Relaxed structures: CaAu2GeS2Se2

In CaAu2GeS2Se2, every Ca atom was replaced by Mg, Zn or Cd. Each began in the structure of CaAu2GeS2Se2, and the atoms and the lattice relaxed within its symmetry.

MgAu2GeS2Se2 (C2), relaxed in PBEsol:
{"group": "C2", "cell": {"a": 11.202, "b": 6.333, "c": 6.369, "beta": 124.64}, "sites": [["Au", "2b", 0, 0.2555, 0.5], ["Au", "2b", 0, 0.7503, 0.5], ["Ge", "2a", 0, 0.5119, 0], ["Mg", "2a", 0, 0.0026, 0], ["S", "4c", 0.1376, 0.7315, 0.335], ["Se", "4c", 0.1569, 0.2823, 0.962]]}

ZnAu2GeS2Se2 (C2), relaxed in PBEsol:
{"group": "C2", "cell": {"a": 11.16, "b": 6.127, "c": 6.505, "beta": 125.65}, "sites": [["Au", "2b", 0, 0.2567, 0.5], ["Au", "2b", 0, 0.751, 0.5], ["Ge", "2a", 0, 0.512, 0], ["S", "4c", 0.1326, 0.7465, 0.3287], ["Se", "4c", 0.1527, 0.266, 0.9597], ["Zn", "2a", 0, 0.0031, 0]]}

CdAu2GeS2Se2 (C2), relaxed in PBEsol:
{"group": "C2", "cell": {"a": 11.172, "b": 6.533, "c": 6.443, "beta": 125.2}, "sites": [["Au", "2b", 0, 0.2669, 0.5], ["Au", "2b", 0, 0.7283, 0.5], ["Cd", "2a", 0, 0.9944, 0], ["Ge", "2a", 0, 0.4879, 0], ["S", "4c", 0.137, 0.2751, 0.9375], ["Se", "4c", 0.1568, 0.7123, 0.3535]]}
